Relaxed structures: In7AlSb8

A uniaxial stress strained In7AlSb8 along [001]. Positive strain is tensile. Indices refer to the conventional cell of the ordered crystal (Pmm2). The atoms and the rest of the lattice relaxed, so that the only stress is the imposed one.

In7AlSb8 (Pmm2), -1.5% uniaxial strain along [001], relaxed in r2SCAN (VASP) (doubtful: the cell's symmetry or starting geometry may have kept it from a lower structure):
{"group": "Pmm2", "cell": {"a": 5.743, "b": 5.977, "c": 12.685}, "sites": [["Al", "1d", 0.5, 0.5, 0.4781], ["In", "1a", 0, 0, 0.027], ["In", "1a", 0, 0, 0.2764], ["In", "1a", 0, 0, 0.5268], ["In", "1a", 0, 0, 0.776], ["In", "1d", 0.5, 0.5, 0.2369], ["In", "1d", 0.5, 0.5, 0.7197], ["In", "1d", 0.5, 0.5, 0.9766], ["Sb", "1b", 0, 0.5, 0.0457], ["Sb", "1b", 0, 0.5, 0.3165], ["Sb", "1b", 0, 0.5, 0.5438], ["Sb", "1b", 0, 0.5, 0.8143], ["Sb", "1c", 0.5, 0, 0.1891], ["Sb", "1c", 0.5, 0, 0.4436], ["Sb", "1c", 0.5, 0, 0.6884], ["Sb", "1c", 0.5, 0, 0.9411]]}

In7AlSb8 (Pmm2), -1.5% uniaxial strain along [001], relaxed in PBEsol (VASP):
{"group": "Pmm2", "cell": {"a": 5.624, "b": 5.902, "c": 12.552}, "sites": [["Al", "1d", 0.5, 0.5, 0.4696], ["In", "1a", 0, 0, 0.0291], ["In", "1a", 0, 0, 0.2798], ["In", "1a", 0, 0, 0.529], ["In", "1a", 0, 0, 0.7788], ["In", "1d", 0.5, 0.5, 0.2272], ["In", "1d", 0.5, 0.5, 0.7139], ["In", "1d", 0.5, 0.5, 0.9701], ["Sb", "1b", 0, 0.5, 0.0675], ["Sb", "1b", 0, 0.5, 0.3234], ["Sb", "1b", 0, 0.5, 0.5629], ["Sb", "1b", 0, 0.5, 0.8195], ["Sb", "1c", 0.5, 0, 0.1833], ["Sb", "1c", 0.5, 0, 0.4331], ["Sb", "1c", 0.5, 0, 0.6822], ["Sb", "1c", 0.5, 0, 0.9306]]}

In7AlSb8 (Pmm2), -3% uniaxial strain along [001], relaxed in r2SCAN (VASP) (doubtful: the cells may differ in a second way, such as a distortion that only some of them made, so their differences needn't come from the stated change):
{"group": "Pmm2", "cell": {"a": 5.942, "b": 5.943, "c": 12.492}, "sites": [["Al", "1d", 0.5, 0.5, 0.5001], ["In", "1a", 0, 0, 0.2501], ["In", "1a", 0, 0, 0.5002], ["In", "1a", 0, 0, 0.7501], ["In", "1a", 0, 0, 0.9999], ["In", "1d", 0.5, 0.5, 0.2598], ["In", "1d", 0.5, 0.5, 0.7401], ["In", "1d", 0.5, 0.5, 0.9997], ["Sb", "1b", 0, 0.5, 0.0419], ["Sb", "1b", 0, 0.5, 0.3109], ["Sb", "1b", 0, 0.5, 0.5402], ["Sb", "1b", 0, 0.5, 0.811], ["Sb", "1c", 0.5, 0, 0.1892], ["Sb", "1c", 0.5, 0, 0.4596], ["Sb", "1c", 0.5, 0, 0.6891], ["Sb", "1c", 0.5, 0, 0.9581]]}

In7AlSb8 (Pmm2), -3% uniaxial strain along [001], relaxed in PBEsol (VASP):
{"group": "Pmm2", "cell": {"a": 5.784, "b": 5.785, "c": 12.361}, "sites": [["Al", "1d", 0.5, 0.5, 0.5], ["In", "1a", 0, 0, 0.0001], ["In", "1a", 0, 0, 0.2502], ["In", "1a", 0, 0, 0.5], ["In", "1a", 0, 0, 0.7499], ["In", "1d", 0.5, 0.5, 0.2572], ["In", "1d", 0.5, 0.5, 0.7428], ["In", "1d", 0.5, 0.5, 0], ["Sb", "1b", 0, 0.5, 0.0681], ["Sb", "1b", 0, 0.5, 0.3204], ["Sb", "1b", 0, 0.5, 0.5647], ["Sb", "1b", 0, 0.5, 0.8187], ["Sb", "1c", 0.5, 0, 0.1813], ["Sb", "1c", 0.5, 0, 0.4353], ["Sb", "1c", 0.5, 0, 0.6795], ["Sb", "1c", 0.5, 0, 0.9319]]}

In7AlSb8 (Pmm2), -4.5% uniaxial strain along [001], relaxed in r2SCAN (VASP) (doubtful: the cells may differ in a second way, such as a distortion that only some of them made, so their differences needn't come from the stated change):
{"group": "Pmm2", "cell": {"a": 5.951, "b": 5.952, "c": 12.299}, "sites": [["Al", "1d", 0.5, 0.5, 0.4999], ["In", "1a", 0, 0, 0.0001], ["In", "1a", 0, 0, 0.2506], ["In", "1a", 0, 0, 0.5001], ["In", "1a", 0, 0, 0.7496], ["In", "1d", 0.5, 0.5, 0.2598], ["In", "1d", 0.5, 0.5, 0.7401], ["In", "1d", 0.5, 0.5, 0], ["Sb", "1b", 0, 0.5, 0.0427], ["Sb", "1b", 0, 0.5, 0.3098], ["Sb", "1b", 0, 0.5, 0.5411], ["Sb", "1b", 0, 0.5, 0.8099], ["Sb", "1c", 0.5, 0, 0.1902], ["Sb", "1c", 0.5, 0, 0.4588], ["Sb", "1c", 0.5, 0, 0.6902], ["Sb", "1c", 0.5, 0, 0.9572]]}

In7AlSb8 (Pmm2), -4.5% uniaxial strain along [001], relaxed in PBEsol (VASP):
{"group": "P-4m2", "cell": {"a": 5.875, "c": 12.169}, "sites": [["Al", "1b", 0.5, 0.5, 0], ["In", "1a", 0, 0, 0], ["In", "1c", 0.5, 0.5, 0.5], ["In", "1d", 0, 0, 0.5], ["In", "2e", 0, 0, 0.2498], ["In", "2f", 0.5, 0.5, 0.2419], ["Sb", "2g", 0, 0.5, 0.0499], ["Sb", "2g", 0, 0.5, 0.3155], ["Sb", "2g", 0, 0.5, 0.5519], ["Sb", "2g", 0, 0.5, 0.8156]]}

In7AlSb8 (Pmm2), -4.5% uniaxial strain along [001], other dimensions held, relaxed in r2SCAN (VASP) (doubtful: a control may not isolate what it is meant to, or may not be quite as described):
{"group": "Pmm2", "cell": {"a": 5.726, "b": 5.97, "c": 12.299}, "sites": [["Al", "1d", 0.5, 0.5, 0.4141], ["In", "1a", 0, 0, 0.0405], ["In", "1a", 0, 0, 0.2905], ["In", "1a", 0, 0, 0.5396], ["In", "1a", 0, 0, 0.7899], ["In", "1d", 0.5, 0.5, 0.1722], ["In", "1d", 0.5, 0.5, 0.6566], ["In", "1d", 0.5, 0.5, 0.9149], ["Sb", "1b", 0, 0.5, 0.0862], ["Sb", "1b", 0, 0.5, 0.3399], ["Sb", "1b", 0, 0.5, 0.584], ["Sb", "1b", 0, 0.5, 0.8365], ["Sb", "1c", 0.5, 0, 0.2099], ["Sb", "1c", 0.5, 0, 0.4572], ["Sb", "1c", 0.5, 0, 0.7089], ["Sb", "1c", 0.5, 0, 0.9592]]}

In7AlSb8 (Pmm2), -4.5% uniaxial strain along [001], other dimensions held, relaxed in PBEsol (VASP) (doubtful: a control may not isolate what it is meant to, or may not be quite as described):
{"group": "Pmm2", "cell": {"a": 5.585, "b": 5.895, "c": 12.169}, "sites": [["Al", "1d", 0.5, 0.5, 0.4197], ["In", "1a", 0, 0, 0.045], ["In", "1a", 0, 0, 0.295], ["In", "1a", 0, 0, 0.5443], ["In", "1a", 0, 0, 0.7945], ["In", "1d", 0.5, 0.5, 0.177], ["In", "1d", 0.5, 0.5, 0.6638], ["In", "1d", 0.5, 0.5, 0.9206], ["Sb", "1b", 0, 0.5, 0.0814], ["Sb", "1b", 0, 0.5, 0.3346], ["Sb", "1b", 0, 0.5, 0.5786], ["Sb", "1b", 0, 0.5, 0.8306], ["Sb", "1c", 0.5, 0, 0.2044], ["Sb", "1c", 0.5, 0, 0.4526], ["Sb", "1c", 0.5, 0, 0.7038], ["Sb", "1c", 0.5, 0, 0.9541]]}
